MoMnN (I-4m2)

This crystal was modelled from VMnN (I-4m2; itself made from Mo2N by substitution) by replacing V by Mo.

PBE: plane-wave DFT (VASP), gave the structure
MACE-MPA-0: machine-learned potential, relaxed for itself

Computing times, on virtual CPUs of a shared server
Method | k-points | One run
PBE (VASP) | 14×14×14 | 2.7 min on 6 CPUs
r2SCAN (VASP) | 14×14×14 | 4.1 min on 12 CPUs
MACE-MPA-0 | n/a | under 1 s on 1 CPU
One run is the wall time to compute the 6-atom cell from scratch, at fixed geometry with those k-points, plus any analysis of its bands, orbitals and charges, which differs between methods.

The density of states is a broadened average over interpolated bands, and can be 20% or more from the value at the Fermi level itself. The formation energy's elemental references include antiferromagnetic fcc Mn. Bulk MoMnN was computed with parallel spins. At its relaxed geometry under PBE, one antiparallel start ends about 65 meV per magnetic atom higher, and no other order was tried.

Tetragonal, I-4m2 (No. 119), with a = 4.162 Å, c = 7.698 Å
N 2d (1/2, 0, 1/4), 2b (0, 0, 1/2)
Mo 4e (0, 0, 0.235)
Mn 4f (0, 1/2, 0.011)

At 0 K, MACE-MPA-0 finds no imaginary vibration in a supercell of 48 atoms.

Formation energy (eV/atom): PBE gives −0.241, MACE-MPA-0 gives −0.276
Spin moment per atom (μB): PBE gives 0.68
Volume per atom (Å³): PBE gives 11.11, MACE-MPA-0 gives 11.29
Bulk modulus (GPa): MACE-MPA-0 gives 156
Density of states at E_F (states/eV per atom): PBE gives 0.58

It has no band gap in PBE, and the states at the Fermi level are mainly Mn d and Mo d.